Relaxed structures: Bi2O2Se

In Bi2O2Se, a fraction x of the Bi atoms was replaced by Y. Every composition used one cell of 10 atoms with 4 of these sites, and the atoms and the lattice relaxed.

Bi2O2Se (I4/mmm), relaxed in SG4 (VASP):
{"group": "I4/mmm", "cell": {"a": 3.868, "c": 12.094}, "sites": [["Bi", "4e", 0, 0, 0.3548], ["O", "4d", 0, 0.5, 0.25], ["Se", "2a", 0, 0, 0]]}

Bi2O2Se (I4/mmm), relaxed in r2SCAN+rVV10 (our DFT code):
{"group": "I4/mmm", "cell": {"a": 3.878, "c": 12.189}, "sites": [["Bi", "4e", 0, 0, 0.3532], ["O", "4d", 0, 0.5, 0.25], ["Se", "2a", 0, 0, 0]]}

Bi2O2Se (I4/mmm), relaxed in HSE03+SOC (our DFT code):
{"group": "I4/mmm", "cell": {"a": 3.881, "c": 12.269}, "sites": [["Bi", "4e", 0, 0, 0.3526], ["O", "4d", 0, 0.5, 0.25], ["Se", "2a", 0, 0, 0]]}

YBi3O4Se2 (Amm2), relaxed in PBEsol (our DFT code):
{"group": "Amm2", "cell": {"a": 5.445, "b": 5.445, "c": 12.079}, "sites": [["Bi", "2a", 0, 0, 0.6506], ["Bi", "2b", 0.5, 0, 0.1487], ["Bi", "2b", 0.5, 0, 0.8566], ["O", "8f", 0.248, 0.2478, 0.2516], ["Se", "2a", 0, 0, 0.9935], ["Se", "2b", 0.5, 0, 0.4934], ["Y", "2a", 0, 0, 0.3508]]}

YBi3O4Se2 (Amm2), relaxed in SG4 (VASP):
{"group": "Amm2", "cell": {"a": 5.439, "b": 5.44, "c": 12.023}, "sites": [["Bi", "2a", 0, 0, 0.6498], ["Bi", "2b", 0.5, 0, 0.1477], ["Bi", "2b", 0.5, 0, 0.8568], ["O", "8f", 0.248, 0.2478, 0.2516], ["Se", "2a", 0, 0, 0.9941], ["Se", "2b", 0.5, 0, 0.494], ["Y", "2a", 0, 0, 0.3511]]}

YBi3O4Se2 (Amm2), relaxed in r2SCAN+rVV10 (our DFT code):
{"group": "Amm2", "cell": {"a": 5.454, "b": 5.454, "c": 12.135}, "sites": [["Bi", "2a", 0, 0, 0.6527], ["Bi", "2b", 0.5, 0, 0.1506], ["Bi", "2b", 0.5, 0, 0.8563], ["O", "8f", 0.2485, 0.2484, 0.2512], ["Se", "2a", 0, 0, 0.9915], ["Se", "2b", 0.5, 0, 0.4917], ["Y", "2a", 0, 0, 0.3524]]}

YBi3O4Se2 (Amm2), relaxed in HSE03+SOC (our DFT code):
{"group": "Amm2", "cell": {"a": 5.458, "b": 5.458, "c": 12.255}, "sites": [["Bi", "2a", 0, 0, 0.6551], ["Bi", "2b", 0.5, 0, 0.1538], ["Bi", "2b", 0.5, 0, 0.8593], ["O", "8f", 0.2483, 0.2483, 0.2509], ["Se", "2a", 0, 0, 0.9882], ["Se", "2b", 0.5, 0, 0.4885], ["Y", "2a", 0, 0, 0.3514]]}

YBiO2Se (Cmcm), relaxed in PBEsol (our DFT code):
{"group": "Cmcm", "cell": {"a": 5.433, "b": 11.948, "c": 5.42}, "sites": [["Bi", "4c", 0, 0.1018, 0.25], ["O", "8e", 0.2472, 0.5, 0], ["Se", "4c", 0, 0.2512, 0.75], ["Y", "4c", 0, 0.4023, 0.25]]}

YBiO2Se (Cmcm), relaxed in r2SCAN (our DFT code):
{"group": "Cmcm", "cell": {"a": 5.462, "b": 12.077, "c": 5.454}, "sites": [["Bi", "4c", 0, 0.0991, 0.25], ["O", "8e", 0.2483, 0.5, 0], ["Se", "4c", 0, 0.2511, 0.75], ["Y", "4c", 0, 0.4017, 0.25]]}

YBiO2Se (Cmcm), relaxed in SG4 (VASP):
{"group": "Cmcm", "cell": {"a": 5.426, "b": 11.914, "c": 5.414}, "sites": [["Bi", "4c", 0, 0.1023, 0.25], ["O", "8e", 0.2472, 0.5, 0], ["Se", "4c", 0, 0.251, 0.75], ["Y", "4c", 0, 0.402, 0.25]]}

YBiO2Se (Cmcm), relaxed in r2SCAN+rVV10 (our DFT code):
{"group": "Cmcm", "cell": {"a": 5.443, "b": 11.989, "c": 5.435}, "sites": [["Bi", "4c", 0, 0.0996, 0.25], ["O", "8e", 0.2483, 0.5, 0], ["Se", "4c", 0, 0.2509, 0.75], ["Y", "4c", 0, 0.4006, 0.25]]}

YBiO2Se (Cmcm), relaxed in HSE03+SOC (our DFT code):
{"group": "Cmcm", "cell": {"a": 5.446, "b": 12.078, "c": 5.438}, "sites": [["Bi", "4c", 0, 0.0991, 0.25], ["O", "8e", 0.2489, 0.5, 0], ["Se", "4c", 0, 0.2513, 0.75], ["Y", "4c", 0, 0.402, 0.25]]}

Y3BiO4Se2 (Amm2), relaxed in HSE06 (our DFT code):
{"group": "Amm2", "cell": {"a": 5.407, "b": 5.411, "c": 12.101}, "sites": [["Bi", "2b", 0.5, 0, 0.1547], ["O", "8f", 0.2502, 0.2499, 0.7513], ["Se", "2a", 0, 0, 0.9925], ["Se", "2b", 0.5, 0, 0.4943], ["Y", "2a", 0, 0, 0.3459], ["Y", "2a", 0, 0, 0.6586], ["Y", "2b", 0.5, 0, 0.8487]]}

Y3BiO4Se2 (Amm2), relaxed in SG4 (VASP):
{"group": "Amm2", "cell": {"a": 5.381, "b": 5.385, "c": 11.941}, "sites": [["Bi", "2b", 0.5, 0, 0.15], ["O", "8f", 0.2495, 0.2492, 0.7517], ["Se", "2a", 0, 0, 0.9941], ["Se", "2b", 0.5, 0, 0.4961], ["Y", "2a", 0, 0, 0.3467], ["Y", "2a", 0, 0, 0.6574], ["Y", "2b", 0.5, 0, 0.8489]]}

Y3BiO4Se2 (Amm2), relaxed in r2SCAN+rVV10 (our DFT code):
{"group": "Amm2", "cell": {"a": 5.403, "b": 5.408, "c": 12.03}, "sites": [["Bi", "2b", 0.5, 0, 0.1535], ["O", "8f", 0.2501, 0.2496, 0.7513], ["Se", "2a", 0, 0, 0.9928], ["Se", "2b", 0.5, 0, 0.4944], ["Y", "2a", 0, 0, 0.3468], ["Y", "2a", 0, 0, 0.6572], ["Y", "2b", 0.5, 0, 0.85]]}

Y3BiO4Se2 (Amm2), relaxed in HSE03+SOC (our DFT code):
{"group": "Amm2", "cell": {"a": 5.409, "b": 5.414, "c": 12.109}, "sites": [["Bi", "2b", 0.5, 0, 0.1547], ["O", "8f", 0.2502, 0.2499, 0.7514], ["Se", "2a", 0, 0, 0.992], ["Se", "2b", 0.5, 0, 0.4941], ["Y", "2a", 0, 0, 0.346], ["Y", "2a", 0, 0, 0.6585], ["Y", "2b", 0.5, 0, 0.8491]]}

Y2O2Se (I4/mmm), relaxed in HSE06 (our DFT code):
{"group": "I4/mmm", "cell": {"a": 3.813, "c": 12.075}, "sites": [["O", "4d", 0, 0.5, 0.25], ["Se", "2a", 0, 0, 0], ["Y", "4e", 0, 0, 0.3423]]}

Y2O2Se (I4/mmm), relaxed in r2SCAN (our DFT code):
{"group": "I4/mmm", "cell": {"a": 3.82, "c": 12.081}, "sites": [["O", "4d", 0, 0.5, 0.25], ["Se", "2a", 0, 0, 0], ["Y", "4e", 0, 0, 0.3429]]}

Y2O2Se (I4/mmm), relaxed in SG4 (VASP):
{"group": "I4/mmm", "cell": {"a": 3.787, "c": 11.936}, "sites": [["O", "4d", 0, 0.5, 0.25], ["Se", "2a", 0, 0, 0], ["Y", "4e", 0, 0, 0.3438]]}

Y2O2Se (I4/mmm), relaxed in r2SCAN+rVV10 (our DFT code):
{"group": "I4/mmm", "cell": {"a": 3.808, "c": 12.015}, "sites": [["O", "4d", 0, 0.5, 0.25], ["Se", "2a", 0, 0, 0], ["Y", "4e", 0, 0, 0.3435]]}

Y2O2Se (I4/mmm), relaxed in HSE03+SOC (our DFT code):
{"group": "I4/mmm", "cell": {"a": 3.815, "c": 12.081}, "sites": [["O", "4d", 0, 0.5, 0.25], ["Se", "2a", 0, 0, 0], ["Y", "4e", 0, 0, 0.3423]]}
